CdSnSeTe (P3m1)

CdSnSeTe was derived from CdZnSeTe (P3m1; itself made from Cd2SeTe by substitution) by replacing Zn by Sn.

How was it computed?
Structure relaxed by PBEsol in the program GPAW. Relaxed separately: the machine-learned potential PET-MAD-S 1.6.

Computing times, on virtual CPUs of a shared server
Method | k-points | One run
PBEsol (GPAW) | 10×10×5 | 90 s on 2 CPUs
r2SCAN (VASP) | 10×10×5 | not given
PET-MAD-S 1.6 | n/a | under 1 s on 1 CPU
One run is the wall time to compute the 4-atom cell from scratch, at fixed geometry with those k-points, plus any analysis of its bands, orbitals and charges, which differs between methods.

The cell's proportions changed by 29% as it relaxed. The density of states is a broadened average over interpolated bands, and can be 20% or more from the value at the Fermi level itself.

Where are the atoms?
The crystal is trigonal (P3m1). Its primitive cell in POSCAR format:
CdSnSeTe
1.0
-2.4346 4.2168 0
-2.4346 -4.2168 0
0 0 6.3285
Sn Se Cd Te
1 1 1 1
Direct
0.3333 0.6667 0.0748
0 0 0.0749
0 0 0.4997
0.3333 0.6667 0.5987

What does the calculation predict?
Property | PBEsol | PET-MAD-S 1.6
Formation energy (eV/atom) | −0.305 | −0.390
Volume per atom (Å³) | 32.48 | 34.19
Bulk modulus (GPa) | n/a | 32
Density of states at E_F (states/eV per atom) | 0.06 | n/a

It has no band gap in PBEsol.

What is known of its stability?
At 0 K, PET-MAD-S 1.6 finds it unstable, with imaginary vibration in a supercell of 32 atoms (down to 27i cm⁻¹).